Relaxed structures: Sn2Ge7Si3

The amount of Al in Sn2Ge7Si3 was varied, by putting it in place of one Si atom (next to 2 Ge and 2 Si) in cells of 36 and 24 atoms. In each cell the atoms and the lattice relaxed.

Sn2Ge7Si3 (Cm), relaxed in PBEsol:
{"group": "Cm", "cell": {"a": 15.114, "b": 4.057, "c": 9.695, "beta": 105.85}, "sites": [["Ge", "2a", 0.025, 0, 0.6305], ["Ge", "2a", 0.0918, 0, 0.2382], ["Ge", "2a", 0.2042, 0.5, 0.98], ["Ge", "2a", 0.2414, 0, 0.4239], ["Ge", "2a", 0.259, 0.5, 0.574], ["Ge", "2a", 0.4075, 0.5, 0.7628], ["Ge", "2a", 0.4744, 0.5, 0.3705], ["Si", "2a", 0.0745, 0.5, 0.0896], ["Si", "2a", 0.2983, 0, 0.0216], ["Si", "2a", 0.424, 0, 0.912], ["Sn", "2a", 0.1305, 0.5, 0.7058], ["Sn", "2a", 0.3694, 0, 0.291]]}

Sn2Ge7Si3 (Cm), relaxed in r2SCAN+D3(BJ)-ATM:
{"group": "Cm", "cell": {"a": 15.1, "b": 4.045, "c": 9.683, "beta": 105.89}, "sites": [["Ge", "2a", 0.0253, 0, 0.6302], ["Ge", "2a", 0.0916, 0, 0.239], ["Ge", "2a", 0.2041, 0.5, 0.9791], ["Ge", "2a", 0.2414, 0, 0.424], ["Ge", "2a", 0.2589, 0.5, 0.574], ["Ge", "2a", 0.4077, 0.5, 0.7618], ["Ge", "2a", 0.4742, 0.5, 0.3706], ["Si", "2a", 0.0749, 0.5, 0.0898], ["Si", "2a", 0.2983, 0, 0.0226], ["Si", "2a", 0.4238, 0, 0.9116], ["Sn", "2a", 0.1303, 0.5, 0.7053], ["Sn", "2a", 0.3695, 0, 0.2919]]}

Sn2Ge7Si3 (Cm), relaxed in HSE06:
{"group": "Cm", "cell": {"a": 15.154, "b": 4.062, "c": 9.722, "beta": 106.09}, "sites": [["Ge", "2a", 0.0256, 0, 0.63], ["Ge", "2a", 0.0916, 0, 0.2393], ["Ge", "2a", 0.204, 0.5, 0.9778], ["Ge", "2a", 0.2419, 0, 0.4247], ["Ge", "2a", 0.2588, 0.5, 0.5744], ["Ge", "2a", 0.4081, 0.5, 0.7624], ["Ge", "2a", 0.4733, 0.5, 0.3697], ["Si", "2a", 0.0755, 0.5, 0.0903], ["Si", "2a", 0.2982, 0, 0.023], ["Si", "2a", 0.4236, 0, 0.912], ["Sn", "2a", 0.1298, 0.5, 0.704], ["Sn", "2a", 0.3696, 0, 0.2923]]}

Al substituting for Si (next to 2 Ge and 2 Si) in Sn2Ge7Si3 (Cm), 11.1% Al, relaxed in r2SCAN:
36
Lattice="-2.6579 0 9.368 -7.6031 -6.0718 -0.0183 7.6031 -6.0718 0.0183" pbc="T T T"
Ge 4.481 -8.099 0.195
Ge -3.185 -6.072 0.179
Ge 4.481 -4.045 0.195
Al 0.915 -6.072 0.813
Si 0.923 -10.117 0.853
Si 0.923 -2.027 0.853
Ge 0.759 -8.115 2.247
Ge -6.833 -6.072 2.206
Ge 0.759 -4.029 2.247
Sn -2.758 -6.072 2.75
Sn -2.794 -10.114 2.755
Sn -2.794 -2.029 2.755
Ge -1.357 -8.114 3.49
Ge 6.234 -6.072 3.48
Ge -1.357 -4.03 3.49
Ge 2.504 -8.112 3.984
Ge -5.072 -6.072 3.972
Ge 2.504 -4.032 3.984
Ge -5.191 -8.105 5.384
Ge 2.418 -6.072 5.381
Ge -5.191 -4.039 5.384
Ge -1.29 -8.081 5.91
Ge -8.882 -6.072 5.872
Ge -1.29 -4.063 5.91
Sn 0.113 -10.113 6.641
Sn 0.113 -2.031 6.641
Sn 0.146 -6.072 6.651
Ge -3.437 -8.08 7.117
Ge 4.185 -6.072 7.143
Ge -3.437 -4.064 7.117
Si -3.533 -10.103 8.524
Si -3.613 -6.072 8.498
Si -3.533 -2.041 8.524
Si -7.144 -8.104 9.156
Si 0.537 -6.072 9.166
Si -7.144 -4.04 9.156

Al substituting for Si (next to 2 Ge and 2 Si) in Sn2Ge7Si3 (Cm), 11.1% Al, relaxed in PBEsol:
36
Lattice="-2.6341 0 9.352 -7.5879 -6.056 -0.0333 7.5879 -6.056 0.0333" pbc="T T T"
Ge 4.481 -8.08 0.197
Ge -3.182 -6.056 0.169
Ge 4.481 -4.032 0.197
Si 0.918 -10.09 0.849
Al 0.908 -6.056 0.803
Si 0.918 -2.022 0.849
Ge 0.769 -8.093 2.237
Ge -6.806 -6.056 2.179
Ge 0.769 -4.019 2.237
Sn -2.783 -10.087 2.739
Sn -2.747 -6.056 2.736
Sn -2.783 -2.025 2.739
Ge -1.337 -8.093 3.488
Ge 6.238 -6.056 3.488
Ge -1.337 -4.019 3.488
Ge 2.502 -8.091 3.981
Ge -5.058 -6.056 3.955
Ge 2.502 -4.021 3.981
Ge -5.174 -8.084 5.367
Ge 2.426 -6.056 5.377
Ge -5.174 -4.028 5.367
Ge -8.862 -6.056 5.848
Ge -1.285 -8.055 5.905
Ge -1.285 -4.057 5.905
Sn 0.121 -10.086 6.647
Sn 0.121 -2.026 6.647
Sn 0.162 -6.056 6.661
Ge -3.428 -8.059 7.105
Ge 4.181 -6.056 7.147
Ge -3.428 -4.053 7.105
Si -3.494 -10.076 8.505
Si -3.59 -6.056 8.481
Si -3.494 -2.035 8.505
Si -7.112 -8.086 9.139
Si -7.112 -4.026 9.139
Si 0.56 -6.056 9.172

Al substituting for Si (next to 2 Ge and 2 Si) in Sn2Ge7Si3 (Cm), 11.1% Al, relaxed in r2SCAN+D3(BJ)-ATM:
36
Lattice="-2.6494 0 9.3345 -7.5774 -6.0492 -0.0179 7.5774 -6.0492 0.0179" pbc="T T T"
Ge 4.466 -8.069 0.193
Ge -3.174 -6.049 0.177
Ge 4.466 -4.029 0.193
Al 0.91 -6.049 0.81
Si 0.919 -10.079 0.851
Si 0.919 -2.019 0.851
Ge 0.756 -8.084 2.238
Ge -6.809 -6.049 2.199
Ge 0.756 -4.015 2.238
Sn -2.785 -10.076 2.745
Sn -2.749 -6.049 2.74
Sn -2.785 -2.022 2.745
Ge -1.351 -8.084 3.478
Ge 6.214 -6.049 3.468
Ge -1.351 -4.015 3.478
Ge 2.495 -8.081 3.969
Ge -5.055 -6.049 3.957
Ge 2.495 -4.018 3.969
Ge -5.173 -8.075 5.364
Ge 2.409 -6.049 5.361
Ge -5.173 -4.024 5.364
Ge -1.287 -8.051 5.889
Ge -8.854 -6.049 5.852
Ge -1.287 -4.047 5.889
Sn 0.114 -10.076 6.618
Sn 0.145 -6.049 6.629
Sn 0.114 -2.023 6.618
Ge -3.426 -8.05 7.091
Ge 4.169 -6.049 7.116
Ge -3.426 -4.048 7.091
Si -3.522 -10.065 8.493
Si -3.602 -6.049 8.468
Si -3.522 -2.033 8.493
Si -7.12 -8.074 9.125
Si 0.534 -6.049 9.136
Si -7.12 -4.024 9.125

Al substituting for Si (next to 2 Ge and 2 Si) in Sn2Ge7Si3 (Cm), 11.1% Al, relaxed in HSE06:
36
Lattice="-2.683 0 9.3858 -7.6321 -6.0579 -0.0062 7.6321 -6.0579 0.0062" pbc="T T T"
Ge 4.506 -8.079 0.182
Ge -3.195 -6.058 0.18
Ge 4.506 -4.036 0.182
Si 0.927 -10.092 0.848
Al 0.922 -6.058 0.808
Si 0.927 -2.024 0.848
Ge -6.86 -6.058 2.222
Ge 0.758 -8.097 2.254
Ge 0.758 -4.019 2.254
Sn -2.82 -10.092 2.758
Sn -2.785 -6.058 2.757
Sn -2.82 -2.023 2.758
Ge -1.358 -8.098 3.495
Ge 6.263 -6.058 3.474
Ge -1.358 -4.018 3.495
Ge 2.512 -8.093 3.984
Ge -5.095 -6.058 3.986
Ge 2.512 -4.022 3.984
Ge -5.225 -8.086 5.407
Ge 2.414 -6.058 5.388
Ge -5.225 -4.029 5.407
Ge -1.317 -8.059 5.921
Ge -8.936 -6.058 5.897
Ge -1.317 -4.057 5.921
Sn 0.11 -10.089 6.653
Sn 0.147 -6.058 6.66
Sn 0.11 -2.027 6.653
Ge -3.462 -8.059 7.134
Ge 4.189 -6.058 7.145
Ge -3.462 -4.057 7.134
Si -3.557 -10.079 8.545
Si -3.642 -6.058 8.525
Si -3.557 -2.037 8.545
Si -7.192 -8.088 9.18
Si 0.519 -6.058 9.177
Si -7.192 -4.027 9.18

Al substituting for Si (next to 2 Ge and 2 Si) in Sn2Ge7Si3 (Cm), 16.7% Al, relaxed in r2SCAN:
24
Lattice="-7.6445 2.0174 -0.0151 -0.0039 8.0555 -0.0048 2.6796 -4.0234 -9.3828" pbc="T T T"
Ge -0.478 -2.012 -9.228
Ge -0.46 2.027 -9.215
Al -4.047 0.008 -8.59
Si -4.039 4.033 -8.53
Ge -4.205 2.036 -7.139
Ge -4.2 6.035 -7.15
Sn -0.106 -2.016 -6.638
Sn -0.164 2.024 -6.627
Ge 1.322 0.034 -5.893
Ge 1.333 4.006 -5.884
Ge -2.462 2.038 -5.391
Ge -2.435 6.023 -5.438
Ge -2.554 -0.019 -4.011
Ge -2.534 4.055 -3.985
Ge -6.278 2.029 -3.491
Ge -6.295 6.031 -3.478
Sn -4.853 8.055 -2.751
Sn -4.819 4.036 -2.735
Ge -0.785 -0.002 -2.274
Ge -0.794 4.028 -2.242
Si -0.938 2 -0.886
Si -0.876 6.055 -0.836
Si -4.446 4.033 -0.21
Si -4.513 8.056 -0.209

Al substituting for Si (next to 2 Ge and 2 Si) in Sn2Ge7Si3 (Cm), 16.7% Al, relaxed in PBEsol:
24
Lattice="-7.6302 2.0137 -0.0176 -0.0046 8.0374 -0.0043 2.6715 -4.0152 -9.3659" pbc="T T T"
Ge -0.48 -2.01 -9.218
Ge -0.458 2.025 -9.208
Al -4.047 0.009 -8.584
Si -4.034 4.023 -8.518
Ge -4.196 2.03 -7.132
Ge -4.191 6.023 -7.147
Sn -0.1 -2.015 -6.633
Sn -0.172 2.02 -6.621
Ge 1.319 0.037 -5.884
Ge 1.334 3.991 -5.871
Ge -2.463 2.034 -5.38
Ge -2.43 6.009 -5.437
Ge -2.552 -0.023 -4.007
Ge -2.534 4.05 -3.978
Ge -6.269 2.026 -3.485
Ge -6.291 6.017 -3.468
Sn -4.812 4.028 -2.72
Sn -4.846 8.037 -2.741
Ge -0.788 -0.004 -2.269
Ge -0.802 4.021 -2.232
Si -0.937 1.994 -0.887
Si -0.866 6.043 -0.831
Si -4.437 4.026 -0.199
Si -4.508 8.038 -0.204

Al substituting for Si (next to 2 Ge and 2 Si) in Sn2Ge7Si3 (Cm), 16.7% Al, relaxed in r2SCAN+D3(BJ)-ATM:
24
Lattice="-7.6197 2.0097 -0.0155 -0.004 8.0239 -0.0048 2.6704 -4.0077 -9.353" pbc="T T T"
Ge -0.477 -2.004 -9.201
Ge -0.458 2.019 -9.188
Al -4.035 0.008 -8.564
Si -4.026 4.017 -8.502
Ge -4.19 2.027 -7.116
Ge -4.186 6.013 -7.127
Sn -0.106 -2.008 -6.62
Sn -0.165 2.016 -6.608
Ge 1.319 0.033 -5.874
Ge 1.329 3.99 -5.865
Ge -2.454 2.029 -5.374
Ge -2.427 6 -5.422
Ge -2.545 -0.019 -3.998
Ge -2.526 4.039 -3.973
Ge -6.259 2.021 -3.48
Ge -6.277 6.008 -3.467
Sn -4.803 4.021 -2.725
Sn -4.837 8.023 -2.741
Ge -0.783 -0.002 -2.267
Ge -0.792 4.012 -2.235
Si -0.935 1.992 -0.883
Si -0.873 6.032 -0.833
Si -4.433 4.018 -0.208
Si -4.499 8.024 -0.207

Al substituting for Si (next to 2 Ge and 2 Si) in Sn2Ge7Si3 (Cm), 16.7% Al, relaxed in HSE06:
24
Lattice="-7.6388 2.0248 -0.0011 -0.0053 8.0793 -0.0091 2.6966 -4.0308 -9.3924" pbc="T T T"
Ge -0.458 -2.011 -9.235
Ge -0.439 2.04 -9.223
Al -4.025 0.013 -8.586
Si -4.019 4.05 -8.531
Ge -4.186 6.057 -7.154
Ge -4.192 2.05 -7.142
Sn -0.092 -2.019 -6.64
Sn -0.156 2.031 -6.63
Ge 1.333 0.042 -5.902
Ge 1.342 4.022 -5.896
Ge -2.447 2.045 -5.389
Ge -2.417 6.044 -5.438
Ge -2.548 -0.016 -4.01
Ge -2.529 4.069 -3.988
Ge -6.264 2.034 -3.477
Ge -6.285 6.048 -3.466
Sn -4.807 4.052 -2.73
Sn -4.844 8.081 -2.748
Ge -0.775 0 -2.271
Ge -0.787 4.04 -2.24
Si -0.939 2.007 -0.887
Si -0.874 6.076 -0.839
Si -4.447 4.045 -0.203
Si -4.515 8.079 -0.204
